Relaxed structures from a DFT study of Pt on Mg's site in MgO (Fm-3m)

They can include metastable forms and reference structures, such as a clean host or a free molecule. Learned potentials proposed many of the starting structures, and made any amorphous part.

A periodic cell (Mg38O39Pt, charge +2), relaxed in HSE06:
78
Lattice="-6.306 4.204 6.306 -6.306 -6.306 4.204 6.306 4.204 6.306" pbc="T T T"
O 0.001 0.001 2.022
O -2.092 -2.094 2.088
Mg -2.14 -0.001 2.135
Mg -4.163 -4.168 4.199
O -4.215 -2.105 4.199
Mg -2.104 -2.101 4.196
Mg -4.2 0.002 4.203
O -2.089 -0.001 4.198
O -4.212 2.11 4.21
Mg -2.101 2.101 4.2
O 0.001 2.086 4.197
Mg 2.103 2.1 4.2
Mg 0.001 0.004 4.253
Mg -6.305 -4.171 6.337
O -4.212 -4.216 6.291
O -6.305 -2.117 6.287
Mg -4.2 -2.108 6.298
O -2.089 -2.105 6.303
Mg -6.305 -0.056 6.308
O -4.215 -0.001 6.302
Mg -2.104 -0.005 6.305
O 0.001 -0.016 6.314
Mg -4.163 2.063 6.302
O -2.102 2.109 6.304
Mg 0.001 2.1 6.303
O 2.105 2.11 6.304
O -6.305 2.174 6.304
O -8.408 -2.106 8.413
Mg -6.305 -2.105 8.404
O -4.201 -2.106 8.413
Mg -2.14 -2.105 8.366
Mg -8.407 -0.003 8.404
O -6.305 0.001 8.389
Mg -4.204 -0.003 8.404
O -2.093 -0.012 8.414
Mg 0.001 0.034 8.368
Mg -6.305 2.065 8.439
O -4.211 2.111 8.393
Mg -2.1 2.101 8.403
O 0.001 2.097 8.418
Mg 2.103 2.101 8.403
Mg -4.163 4.203 8.441
O -2.103 4.204 8.394
Mg 0.001 4.204 8.404
O 2.105 4.205 8.394
O -10.583 -2.104 10.506
Mg -8.353 -2.104 10.506
O -6.307 -2.104 10.506
Mg -4.261 -2.104 10.506
O -2.03 -2.104 10.506
O 0.002 -0.076 10.503
O -8.408 -0.011 10.503
Mg -6.305 -0.002 10.504
O -4.201 -0.012 10.503
Mg -2.14 0.036 10.505
O -6.305 2.114 10.493
Mg -4.2 2.103 10.502
O -2.089 2.099 10.505
Mg 0.001 2.155 10.499
O -4.215 4.203 10.505
Mg -2.103 4.206 10.509
O 0.001 4.215 10.52
O -2.093 6.314 10.516
Mg 0.001 6.269 10.47
Mg -8.407 -0.003 12.607
O -6.305 0.012 12.61
Mg -4.203 -0.002 12.607
O -2.093 -0.012 12.597
Mg -6.305 2.094 12.555
O -4.215 2.099 12.609
Mg -2.104 2.096 12.604
Mg -4.2 4.199 12.611
O -2.089 4.203 12.608
Mg -2.14 6.267 12.609
Pt 0.001 8.406 12.608
Mg -4.163 2.099 14.672
O -4.212 4.192 14.72
O -6.304 2.097 14.785

A periodic cell (Mg38O39Pt, charge +1, net moment 1 μB), relaxed in HSE06:
78
Lattice="-6.306 4.204 6.306 -6.306 -6.306 4.204 6.306 4.204 6.306" pbc="T T T"
O -2.103 -2.095 2.082
Mg -2.156 -0.003 2.093
O -0.002 -0.004 2.051
Mg -4.155 -4.208 4.195
O -4.212 -2.114 4.197
Mg -2.105 -2.1 4.192
Mg -4.206 0 4.201
O -2.099 -0.005 4.187
Mg -0.002 -0.004 4.228
O -4.209 2.109 4.206
Mg -2.097 2.094 4.193
O -0.002 2.081 4.186
Mg 2.092 2.094 4.193
Mg -6.309 -4.189 6.318
O -4.209 -4.219 6.287
O -6.308 -2.119 6.278
Mg -4.206 -2.109 6.291
O -2.099 -2.104 6.306
Mg -6.308 -0.036 6.298
O -4.212 0.005 6.295
Mg -2.105 -0.01 6.3
O -0.002 -0.022 6.31
O -6.308 2.14 6.296
Mg -4.155 2.099 6.297
O -2.079 2.083 6.3
Mg -0.002 2.088 6.299
O 2.074 2.083 6.3
O -8.385 -2.109 8.384
Mg -6.308 -2.108 8.389
O -4.232 -2.109 8.383
Mg -2.156 -2.106 8.399
Mg -8.403 -0.002 8.395
O -6.308 0.005 8.381
Mg -4.214 -0.002 8.395
O -2.103 -0.014 8.41
Mg -0.002 0.017 8.38
Mg -6.308 2.077 8.419
O -4.208 2.109 8.388
Mg -2.097 2.097 8.403
O -0.002 2.089 8.417
Mg 2.092 2.097 8.403
Mg -4.155 4.201 8.399
O -2.079 4.203 8.415
Mg -0.002 4.202 8.41
O 2.074 4.203 8.415
O -10.354 -2.106 10.501
Mg -8.345 -2.106 10.501
O -6.309 -2.106 10.501
Mg -4.272 -2.106 10.501
O -2.263 -2.106 10.501
Pt -0.004 -2.104 10.501
O -8.385 0.012 10.498
Mg -6.308 0.007 10.499
O -4.232 0.012 10.498
Mg -2.156 -0.004 10.501
O -0.002 -0.045 10.502
O -6.308 2.116 10.488
Mg -4.206 2.104 10.498
O -2.099 2.09 10.503
Mg -0.002 2.131 10.5
O -4.212 4.199 10.493
Mg -2.105 4.204 10.507
O -0.002 4.213 10.52
O -2.103 6.313 10.512
Mg -0.002 6.283 10.48
Mg -8.403 0 12.605
O -6.309 0.014 12.612
Mg -4.214 0.001 12.605
O -2.103 -0.014 12.593
Mg -6.308 2.098 12.571
O -4.212 2.1 12.611
Mg -2.105 2.095 12.597
Mg -4.206 4.194 12.607
O -2.099 4.209 12.601
Mg -2.156 6.303 12.604
O -6.308 2.098 14.747
Mg -4.155 2.098 14.705
O -4.208 4.19 14.716

A periodic cell (Mg38O39Pt, net moment 2 μB), relaxed in HSE06:
78
Lattice="-6.306 4.204 6.306 -6.306 -6.306 4.204 6.306 4.204 6.306" pbc="T T T"
O -2.092 -2.089 2.101
Mg -2.108 0.008 2.119
O 0.007 0.01 2.224
Pt -6.298 -6.3 4.21
Mg -4.185 -4.188 4.208
O -4.191 -2.086 4.205
Mg -2.098 -2.089 4.207
Mg -4.196 0.01 4.217
O -2.103 0.012 4.22
Mg 0.006 0.014 4.243
O -4.202 2.115 4.217
Mg -2.093 2.109 4.214
O 0.006 2.118 4.219
Mg 2.104 2.109 4.213
Mg -6.3 -4.187 6.32
O -4.203 -4.204 6.305
O -6.3 -2.089 6.313
Mg -4.196 -2.099 6.306
O -2.103 -2.101 6.302
Mg -6.3 -0.027 6.32
O -4.191 -0.003 6.317
Mg -2.098 0 6.316
O 0.006 0.008 6.305
O -6.3 1.992 6.315
Mg -4.185 2.098 6.314
O -2.084 2.099 6.316
Mg 0.007 2.103 6.314
O 2.098 2.099 6.316
O -8.39 -2.1 8.404
Mg -6.3 -2.098 8.409
O -4.208 -2.1 8.405
Mg -2.108 -2.097 8.403
Mg -8.399 0.002 8.414
O -6.301 -0.002 8.424
Mg -4.202 0.003 8.414
O -2.092 0 8.421
Mg 0.006 0.014 8.402
Mg -6.3 2.101 8.426
O -4.202 2.115 8.408
Mg -2.093 2.112 8.414
O 0.006 2.117 8.404
Mg 2.104 2.112 8.414
Mg -4.185 4.212 8.424
O -2.084 4.214 8.424
Mg 0.007 4.212 8.419
O 2.098 4.214 8.424
O -10.386 -2.096 10.516
Mg -8.366 -2.096 10.516
O -6.302 -2.096 10.516
Mg -4.238 -2.096 10.516
O -2.218 -2.096 10.516
O -8.39 0.016 10.512
Mg -6.299 0.011 10.514
O -4.208 0.016 10.512
Mg -2.108 0.017 10.514
O 0.006 0.122 10.513
O -6.3 2.107 10.523
Mg -4.196 2.115 10.513
O -2.103 2.118 10.511
Mg 0.006 2.141 10.508
O -4.191 4.216 10.526
Mg -2.098 4.214 10.523
O 0.006 4.204 10.515
O -2.092 6.319 10.523
Mg 0.006 6.301 10.508
Mg -8.399 0.006 12.614
O -6.301 -0.004 12.61
Mg -4.202 0.006 12.614
O -2.093 -0.001 12.612
Mg -6.3 2.1 12.585
O -4.191 2.103 12.608
Mg -2.098 2.105 12.611
Mg -4.196 4.204 12.621
O -2.103 4.2 12.623
Mg -2.108 6.301 12.62
O -6.3 2.105 14.603
Mg -4.185 2.106 14.71
O -4.202 4.204 14.726

A periodic cell (Mg38O39Pt, charge -1, net moment 1 μB), relaxed in HSE06:
78
Lattice="-6.306 4.204 6.306 -6.306 -6.306 4.204 6.306 4.204 6.306" pbc="T T T"
O -2.115 -2.095 2.088
Mg -2.129 0 2.052
O -0.008 -0.001 2.243
Mg -4.192 -4.253 4.198
O -4.201 -2.101 4.197
Mg -2.114 -2.092 4.193
Mg -4.209 0.006 4.212
O -2.123 0.001 4.204
Mg -0.008 0.002 4.231
O -4.208 2.111 4.208
Mg -2.101 2.094 4.201
O -0.008 2.105 4.202
Mg 2.085 2.094 4.201
Mg -6.314 -4.225 6.285
O -4.208 -4.216 6.293
O -6.314 -2.104 6.291
Mg -4.209 -2.111 6.289
O -2.123 -2.107 6.297
Mg -6.314 -0.031 6.305
O -4.201 -0.005 6.304
Mg -2.114 -0.014 6.308
O -0.008 -0.011 6.301
O -6.314 1.961 6.302
Mg -4.192 2.147 6.303
O -2.067 2.063 6.308
Mg -0.008 2.068 6.308
O 2.051 2.063 6.308
O -8.372 -2.11 8.366
Mg -6.314 -2.11 8.371
O -4.255 -2.11 8.366
Mg -2.129 -2.106 8.449
Mg -8.406 -0.003 8.398
O -6.314 -0.004 8.407
Mg -4.222 -0.003 8.398
O -2.115 -0.011 8.413
Mg -0.008 -0.021 8.42
Mg -6.314 2.119 8.387
O -4.207 2.109 8.394
Mg -2.101 2.101 8.41
O -0.008 2.102 8.4
Mg 2.084 2.101 8.41
Mg -4.193 4.204 8.358
O -2.066 4.208 8.441
Mg -0.008 4.209 8.436
O 2.051 4.208 8.441
O -10.175 -2.104 10.505
Mg -8.295 -2.104 10.506
O -6.314 -2.104 10.506
Mg -4.333 -2.104 10.506
O -2.453 -2.104 10.506
Pt -0.007 -2.104 10.506
O -8.372 0.035 10.5
Mg -6.314 0.03 10.499
O -4.255 0.035 10.5
Mg -2.129 -0.049 10.504
O -0.008 0.137 10.505
O -6.314 2.11 10.506
Mg -4.208 2.112 10.499
O -2.121 2.103 10.503
Mg -0.008 2.129 10.502
O -4.199 4.205 10.51
Mg -2.113 4.21 10.518
O -0.008 4.202 10.516
O -2.114 6.315 10.514
Mg -0.008 6.323 10.522
Mg -8.407 0.004 12.606
O -6.314 -0.006 12.605
Mg -4.221 0.004 12.606
O -2.114 -0.012 12.599
Mg -6.314 2.097 12.576
O -4.199 2.097 12.603
Mg -2.113 2.093 12.595
Mg -4.208 4.19 12.614
O -2.121 4.199 12.61
Mg -2.129 6.351 12.609
O -6.314 2.1 14.564
O -4.207 4.193 14.719
Mg -4.193 2.098 14.755

A periodic cell (Mg38O39Pt, charge -2), relaxed in HSE06:
78
Lattice="-6.306 4.204 6.306 -6.306 -6.306 4.204 6.306 4.204 6.306" pbc="T T T"
Mg -2.053 -0.009 2.048
O -2.139 -2.097 2.12
O -0.059 0.053 2.357
O -4.131 2.029 4.147
Mg -4.253 -4.114 4.199
O -4.206 -2.075 4.202
Mg -2.097 -2.088 4.189
Mg -4.194 -0.016 4.183
O -2.119 -0.011 4.249
Mg -2.072 2.082 4.176
O -0.001 2.132 4.237
Mg 2.081 2.101 4.19
Mg 0.002 0.011 4.264
Mg -6.306 -4.262 6.246
O -4.218 -4.183 6.322
O -6.311 -2.106 6.317
Mg -4.204 -2.114 6.317
O -2.132 -2.114 6.273
Mg -6.352 -0.079 6.318
Mg -2.062 -0.061 6.325
O -4.199 -0.044 6.319
O 0.003 0.013 6.289
O -6.649 1.804 6.305
Mg -4.023 1.921 6.309
O -2.061 2.085 6.318
Mg 0.002 2.09 6.318
O 2.062 2.086 6.302
Pt -5.689 3.579 6.306
O 0.004 4.206 6.311
O -8.391 -2.119 8.395
Mg -6.309 -2.116 8.399
O -4.224 -2.105 8.4
Mg -8.421 0.001 8.407
O -6.303 -0.025 8.424
Mg -4.198 -0.029 8.44
O -2.097 -0.016 8.408
Mg -6.304 2.134 8.382
Mg -2.078 2.092 8.442
O -0.004 2.115 8.395
Mg 2.083 2.106 8.405
Mg -4.238 4.195 8.387
O -2.084 4.2 8.427
Mg -0.003 4.209 8.424
O 2.082 4.186 8.41
Mg -2.054 -2.121 8.456
Mg 0.004 -0.068 8.46
O -4.131 2.027 8.464
Mg -8.332 -2.066 10.51
Mg -4.243 -2.096 10.512
O -2.276 -2.102 10.506
O -10.215 -1.778 10.511
Mg -2.043 -0.068 10.508
Mg -6.297 0.016 10.502
O -4.219 -0.004 10.521
O -8.341 0.063 10.503
O -0.01 0.164 10.504
O -6.288 2.094 10.509
Mg -4.182 2.089 10.509
O -2.105 2.109 10.518
Mg -0.019 2.13 10.509
O -4.193 4.201 10.521
Mg -2.115 4.214 10.527
O -0.001 4.188 10.504
O -2.141 6.304 10.484
Mg -0.003 6.335 10.533
Mg -6.306 2.074 12.544
Mg -8.42 0.001 12.6
O -6.305 -0.031 12.601
Mg -4.195 -0.024 12.603
O -2.097 -0.009 12.596
O -4.199 2.071 12.597
Mg -2.119 2.074 12.608
O -2.175 4.128 12.621
Mg -4.219 4.174 12.62
Mg -2.209 6.345 12.613
O -6.364 2.142 14.453
Mg -4.237 2.083 14.736
O -4.217 4.226 14.694

A periodic cell (Mg38O39Pt, charge -4), relaxed in HSE06:
78
Lattice="-6.306 4.204 6.306 -6.306 -6.306 4.204 6.306 4.204 6.306" pbc="T T T"
Mg -2.003 0.008 1.983
O -2.115 -2.111 2.083
O -0.083 -0.071 2.583
Mg -4.277 -4.28 4.193
O -4.173 -2.053 4.181
Mg -2.1 -2.075 4.171
Mg -4.182 0.028 4.211
O -4.211 2.096 4.193
Mg -2.099 2.102 4.223
Mg 2.091 2.098 4.207
O -2.151 0.016 4.288
O 0.008 2.134 4.255
Pt -6.083 -6.083 4.449
Mg -0.01 0.016 4.39
Mg -6.303 -4.28 6.229
O -6.379 1.764 6.238
O -3.74 4.121 6.205
O 3.866 4.125 6.217
O -4.165 -4.172 6.334
O -6.299 -2.095 6.299
Mg -4.197 -2.115 6.275
O -2.139 -2.112 6.259
Mg -6.314 -0.099 6.327
O -4.201 -0.023 6.319
Mg -2.127 -0.012 6.338
O -2.025 2.042 6.323
Mg 0.011 2.069 6.338
O 2.06 2.051 6.309
Mg -4.312 2.196 6.312
Mg -1.929 4.192 6.293
O 0.007 -0.014 6.352
O -8.327 -2.114 8.34
Mg -6.305 2.215 8.291
O 0.01 2.202 8.347
Mg -4.272 4.212 8.337
Mg -6.295 -2.124 8.361
O -4.252 -2.105 8.357
Mg -2.07 -2.134 8.439
Mg -8.404 -0.021 8.404
O -6.302 -0.025 8.424
Mg -4.207 -0.006 8.405
O -2.117 -0.023 8.402
O -4.188 2.081 8.41
Mg -2.085 2.104 8.408
Mg 2.093 2.108 8.405
O -2.068 4.22 8.429
Mg 0.011 4.234 8.412
O 2.093 4.218 8.42
Mg 0 -0.147 8.498
O -0.079 0.463 10.39
O -6.278 -2.089 10.49
Mg -4.301 -2.107 10.497
Mg -2.004 -0.115 10.496
O -8.366 0.035 10.49
Mg -6.297 0.031 10.475
O -4.221 0.018 10.497
O -6.3 2.057 10.547
Mg -4.203 2.114 10.488
O -2.158 2.178 10.494
Mg -0.006 2.272 10.464
Mg -2.13 4.225 10.511
O 0.004 4.222 10.47
O -2.126 6.285 10.49
O -4.188 4.217 10.558
Mg -0.019 6.339 10.562
Mg -6.314 2.051 12.52
O -6.304 -0.052 12.553
Mg -8.408 -0.002 12.587
Mg -4.202 -0.003 12.599
O -2.126 0.004 12.616
O -4.192 2.081 12.591
Mg -2.113 2.076 12.584
Mg -4.19 4.176 12.639
O -2.137 4.156 12.618
Mg -2.062 6.344 12.598
O -6.379 2.004 14.386
O -4.189 4.203 14.699
Mg -4.305 2.086 14.798

A periodic cell (Mg38O39Pt, charge -3, net moment 1 μB), relaxed in HSE06:
78
Lattice="-6.306 4.204 6.306 -6.306 -6.306 4.204 6.306 4.204 6.306" pbc="T T T"
Pt 0.007 0.008 0.469
O -2.117 -2.118 2.101
Mg -2.062 0.001 2.053
O -0.005 -0.006 2.568
Mg -4.284 -4.291 4.182
O -4.176 -2.072 4.184
Mg -2.107 -2.091 4.19
Mg -4.198 0.014 4.211
O -4.196 2.096 4.178
Mg -2.096 2.101 4.209
Mg 2.099 2.101 4.209
O -2.14 0.009 4.256
O 0.002 2.142 4.254
Mg 0.001 0.013 4.384
Mg -6.305 -4.252 6.25
O -6.307 1.767 6.193
O -4.185 -4.196 6.303
O -6.305 -2.119 6.286
Mg -4.197 -2.119 6.275
O -2.118 -2.113 6.284
Mg -6.305 -0.105 6.303
O -4.189 -0.035 6.31
Mg -2.132 -0.004 6.321
O 0.001 0.005 6.34
O -2.07 2.073 6.309
Mg 0.001 2.095 6.321
O 2.072 2.073 6.309
Mg -4.284 2.184 6.296
O -8.35 -2.109 8.343
O -4.26 -2.109 8.344
O 0.001 2.164 8.345
Mg -6.305 -2.114 8.37
Mg -2.061 -2.113 8.427
Mg 0.001 -0.065 8.432
Mg -8.405 -0.012 8.4
O -6.305 -0.013 8.42
Mg -4.205 -0.012 8.4
O -2.111 -0.003 8.387
Mg -6.305 2.147 8.353
O -4.186 2.086 8.407
Mg -2.096 2.103 8.401
Mg 2.098 2.103 8.401
Mg -4.241 4.205 8.361
O -2.09 4.213 8.415
Mg 0.001 4.221 8.41
O 2.092 4.213 8.415
O -10.171 -2.107 10.384
O -2.434 -2.107 10.386
O -0.001 0.331 10.374
Mg -8.304 -2.102 10.487
O -6.304 -2.086 10.5
Mg -4.304 -2.102 10.487
Mg -2.022 -0.086 10.487
O -8.373 0.029 10.496
Mg -6.305 0.027 10.492
O -4.237 0.028 10.497
O -6.304 2.074 10.547
Mg -4.197 2.112 10.496
O -2.128 2.133 10.491
Mg 0.001 2.198 10.459
Mg -2.105 4.219 10.517
O 0.001 4.185 10.457
O -2.108 6.3 10.484
Mg 0.001 6.348 10.539
O -4.165 4.213 10.56
Mg -8.409 -0.003 12.589
O -6.305 -0.032 12.587
Mg -4.2 -0.003 12.589
O -2.117 0.007 12.608
Mg -6.306 2.07 12.561
O -4.186 2.091 12.59
Mg -2.108 2.084 12.581
Mg -4.172 4.2 12.627
O -2.116 4.168 12.615
Mg -2.021 6.387 12.602
O -6.306 2.084 14.483
Mg -4.243 2.091 14.732
O -4.193 4.2 14.693

A periodic cell (Mg38O39Pt, charge +3, net moment 1 μB), relaxed in HSE06:
78
Lattice="-6.306 4.204 6.306 -6.306 -6.306 4.204 6.306 4.204 6.306" pbc="T T T"
O -0.003 -0.003 1.955
O -2.086 -2.092 2.078
Mg -2.166 -0.002 2.137
Mg -4.145 -4.165 4.194
O -4.222 -2.11 4.194
Mg -2.109 -2.1 4.191
Mg -4.202 0 4.201
O -2.089 -0.002 4.191
O -4.224 2.113 4.21
Mg -2.102 2.097 4.199
O -0.003 2.074 4.192
Mg 2.097 2.097 4.199
Mg -0.002 0.003 4.274
O -4.225 -4.223 6.283
O -6.308 -2.127 6.275
Mg -4.202 -2.11 6.292
O -2.089 -2.107 6.301
Mg -6.308 -0.084 6.304
O -4.222 0.001 6.298
Mg -2.109 -0.009 6.301
O -0.003 -0.026 6.318
Mg -4.145 2.055 6.299
O -2.101 2.107 6.302
Mg -0.002 2.103 6.299
O 2.097 2.107 6.302
O -6.309 2.235 6.298
Mg -6.309 -4.15 6.361
Mg -0.003 0.06 8.341
O -8.408 -2.111 8.408
Mg -6.308 -2.107 8.403
O -4.209 -2.111 8.408
Mg -2.166 -2.107 8.356
Mg -8.407 -0.008 8.397
O -6.308 -0.001 8.375
Mg -4.209 -0.008 8.398
O -2.086 -0.018 8.414
O -4.225 2.112 8.384
Mg -2.102 2.102 8.401
O -0.003 2.095 8.424
Mg 2.096 2.103 8.401
Mg -4.145 4.202 8.442
O -2.101 4.206 8.39
Mg -0.002 4.202 8.395
O 2.097 4.205 8.39
Mg -6.308 2.035 8.458
Mg -0.002 6.245 10.438
O -10.598 -2.105 10.501
Mg -8.342 -2.106 10.501
O -6.309 -2.106 10.501
Mg -4.277 -2.106 10.501
O -2.021 -2.106 10.502
O -0.002 -0.14 10.5
O -8.407 -0.013 10.496
Mg -6.308 -0.008 10.499
O -4.209 -0.013 10.496
Mg -2.166 0.039 10.499
O -6.308 2.12 10.481
Mg -4.202 2.104 10.497
O -2.089 2.094 10.5
Mg -0.002 2.179 10.494
O -4.222 4.202 10.496
Mg -2.109 4.204 10.507
O -0.002 4.222 10.523
O -2.086 6.317 10.515
Mg -6.308 2.092 12.524
Mg -8.408 -0.002 12.599
O -6.308 0.021 12.606
Mg -4.209 -0.002 12.599
O -2.087 -0.019 12.589
O -4.222 2.097 12.608
Mg -2.109 2.094 12.597
Mg -4.202 4.195 12.607
O -2.089 4.205 12.604
Mg -2.166 6.259 12.604
Mg -4.145 2.097 14.662
O -4.225 4.186 14.72
O -6.308 2.097 14.843
Pt -6.309 2.098 16.807

A periodic cell (Mg38O39Pt, charge +3, net moment 1 μB), relaxed in DD-RSH-CAM:
78
Lattice="-6.306 4.204 6.306 -6.306 -6.306 4.204 6.306 4.204 6.306" pbc="T T T"
O -0.003 -0.003 1.93
O -2.087 -2.092 2.079
Mg -2.169 -0.002 2.137
Mg -4.143 -4.165 4.193
O -4.224 -2.112 4.195
Mg -2.109 -2.099 4.188
Mg -4.201 0.003 4.202
O -2.086 -0.003 4.19
O -4.223 2.112 4.208
Mg -2.102 2.096 4.199
O -0.002 2.071 4.193
Mg 2.098 2.096 4.199
Mg -0.002 0.004 4.289
O -4.224 -4.222 6.283
O -6.308 -2.129 6.275
Mg -4.201 -2.112 6.29
O -2.087 -2.106 6.303
Mg -6.308 -0.096 6.305
O -4.223 0.002 6.297
Mg -2.109 -0.01 6.304
O -0.002 -0.026 6.321
Mg -4.143 2.055 6.298
O -2.102 2.109 6.303
Mg -0.003 2.103 6.301
O 2.096 2.109 6.303
O -6.309 2.26 6.298
Mg -6.309 -4.15 6.363
Mg -0.002 0.062 8.342
O -8.408 -2.111 8.41
Mg -6.309 -2.109 8.403
O -4.21 -2.111 8.41
Mg -2.169 -2.107 8.356
Mg -8.408 -0.008 8.396
O -6.308 -0.002 8.373
Mg -4.209 -0.008 8.397
O -2.087 -0.017 8.414
O -4.223 2.112 8.384
Mg -2.102 2.103 8.402
O -0.002 2.096 8.426
Mg 2.098 2.102 8.402
Mg -4.142 4.202 8.443
O -2.102 4.207 8.389
Mg -0.003 4.204 8.395
O 2.096 4.206 8.389
Mg -6.308 2.032 8.456
Mg -0.002 6.245 10.436
O -10.621 -2.105 10.502
Mg -8.334 -2.106 10.501
O -6.308 -2.105 10.501
Mg -4.283 -2.106 10.501
O -1.996 -2.106 10.501
O -0.002 -0.167 10.5
O -8.408 -0.014 10.495
Mg -6.309 -0.008 10.497
O -4.21 -0.014 10.496
Mg -2.169 0.039 10.5
O -6.308 2.121 10.476
Mg -4.201 2.105 10.494
O -2.087 2.093 10.502
Mg -0.002 2.192 10.493
O -4.224 4.201 10.496
Mg -2.109 4.207 10.508
O -0.002 4.224 10.524
O -2.087 6.317 10.515
Mg -6.308 2.091 12.509
Mg -8.408 -0.001 12.599
O -6.308 0.023 12.605
Mg -4.208 -0.001 12.599
O -2.087 -0.018 12.589
O -4.224 2.098 12.608
Mg -2.109 2.092 12.597
Mg -4.201 4.194 12.61
O -2.087 4.206 12.603
Mg -2.169 6.259 12.605
Pt -0.002 8.402 12.601
Mg -4.143 2.096 14.662
O -4.224 4.186 14.72
O -6.309 2.098 14.866

A periodic cell (Mg38O39Pt, charge +2), relaxed in DD-RSH-CAM:
78
Lattice="-6.306 4.204 6.306 -6.306 -6.306 4.204 6.306 4.204 6.306" pbc="T T T"
O 0 -0.004 2.012
O -2.094 -2.095 2.089
Mg -2.141 0 2.133
Mg -4.166 -4.169 4.199
O -4.214 -2.107 4.201
Mg -2.103 -2.101 4.196
Mg -4.202 0.002 4.203
O -2.09 -0.002 4.195
O -4.21 2.109 4.209
Mg -2.099 2.099 4.203
O 0.002 2.082 4.2
Mg 2.102 2.099 4.204
Mg 0 0.002 4.268
Mg -6.304 -4.176 6.341
O -4.21 -4.215 6.293
O -6.305 -2.123 6.289
Mg -4.202 -2.108 6.298
O -2.09 -2.103 6.306
Mg -6.306 -0.066 6.306
O -4.215 0.001 6.3
Mg -2.103 -0.005 6.305
O 0 -0.014 6.324
Mg -4.165 2.063 6.303
O -2.106 2.111 6.307
Mg 0 2.101 6.307
O 2.106 2.111 6.307
O -6.306 2.19 6.298
O -8.412 -2.109 8.414
Mg -6.306 -2.109 8.405
O -4.201 -2.109 8.414
Mg -2.141 -2.105 8.368
Mg -8.404 -0.005 8.402
O -6.304 -0.002 8.385
Mg -4.204 -0.006 8.402
O -2.092 -0.011 8.412
Mg 0.002 0.038 8.376
Mg -6.305 2.06 8.431
O -4.211 2.109 8.395
Mg -2.099 2.103 8.405
O 0.001 2.1 8.422
Mg 2.101 2.103 8.405
Mg -4.165 4.203 8.44
O -2.105 4.207 8.393
Mg 0 4.207 8.402
O 2.105 4.207 8.393
Pt -12.603 -2.103 10.506
O -10.6 -2.104 10.505
Mg -8.342 -2.104 10.506
O -6.301 -2.104 10.505
Mg -4.26 -2.104 10.506
O -2 -2.104 10.506
O 0 -0.092 10.509
O -8.412 -0.012 10.5
Mg -6.306 -0.003 10.501
O -4.201 -0.012 10.501
Mg -2.141 0.034 10.505
O -6.305 2.112 10.483
Mg -4.202 2.103 10.502
O -2.09 2.096 10.507
Mg 0.001 2.165 10.502
O -4.215 4.202 10.502
Mg -2.104 4.206 10.509
O 0 4.222 10.518
O -2.093 6.313 10.514
Mg 0.002 6.275 10.465
Mg -6.305 2.097 12.54
Mg -8.405 0 12.604
O -6.305 0.017 12.608
Mg -4.204 -0.001 12.604
O -2.093 -0.01 12.599
O -4.215 2.1 12.611
Mg -2.103 2.097 12.604
Mg -4.202 4.199 12.611
O -2.091 4.206 12.606
Mg -2.14 6.269 12.608
Mg -4.165 2.099 14.673
O -4.209 4.193 14.718
O -6.306 2.102 14.795

A periodic cell (Mg38O39Pt, charge +1, net moment 1 μB), relaxed in DD-RSH-CAM:
78
Lattice="-6.306 4.204 6.306 -6.306 -6.306 4.204 6.306 4.204 6.306" pbc="T T T"
O -0.002 -0.006 2.038
O -2.104 -2.095 2.082
Mg -2.16 -0.003 2.092
Mg -4.151 -4.209 4.195
O -4.212 -2.115 4.198
Mg -2.104 -2.099 4.192
Mg -4.207 0 4.202
O -2.099 -0.006 4.186
Mg -0.002 -0.005 4.231
O -4.207 2.109 4.206
Mg -2.096 2.093 4.193
O -0.002 2.078 4.184
Mg 2.091 2.093 4.193
Mg -6.309 -4.19 6.319
O -4.207 -4.219 6.286
O -6.308 -2.122 6.278
Mg -4.207 -2.109 6.29
O -2.099 -2.104 6.307
Mg -6.308 -0.039 6.297
O -4.212 0.006 6.294
Mg -2.104 -0.01 6.301
O -0.002 -0.023 6.313
Mg -4.151 2.099 6.298
O -2.077 2.082 6.3
Mg -0.002 2.088 6.299
O 2.073 2.082 6.3
O -6.308 2.153 6.295
O -8.383 -2.109 8.382
Mg -6.308 -2.108 8.389
O -4.233 -2.109 8.382
Mg -2.16 -2.106 8.4
Mg -8.401 -0.002 8.394
O -6.308 0.007 8.379
Mg -4.215 -0.002 8.394
O -2.104 -0.014 8.41
Mg -0.002 0.017 8.382
Mg -6.308 2.077 8.417
O -4.207 2.109 8.388
Mg -2.095 2.097 8.404
O -0.002 2.087 8.419
Mg 2.091 2.097 8.404
Mg -4.151 4.201 8.398
O -2.078 4.204 8.416
Mg -0.002 4.202 8.41
O 2.073 4.204 8.416
O -10.356 -2.106 10.501
Mg -8.347 -2.106 10.501
O -6.309 -2.106 10.501
Mg -4.27 -2.106 10.501
O -2.262 -2.106 10.501
Pt -0.004 -2.103 10.501
O -0.002 -0.058 10.503
O -8.383 0.013 10.498
Mg -6.308 0.007 10.499
O -4.233 0.013 10.498
Mg -2.16 -0.005 10.501
O -6.308 2.117 10.485
Mg -4.206 2.104 10.498
O -2.099 2.089 10.504
Mg -0.002 2.134 10.501
O -4.212 4.198 10.492
Mg -2.104 4.204 10.508
O -0.002 4.216 10.521
O -2.104 6.313 10.512
Mg -0.002 6.285 10.479
Mg -8.402 0.001 12.605
O -6.309 0.016 12.614
Mg -4.215 0.001 12.605
O -2.104 -0.014 12.593
Mg -6.308 2.099 12.568
O -4.212 2.1 12.612
Mg -2.104 2.095 12.597
Mg -4.206 4.194 12.607
O -2.099 4.21 12.601
Mg -2.16 6.304 12.604
Mg -4.151 2.098 14.706
O -4.207 4.19 14.716
O -6.308 2.099 14.76
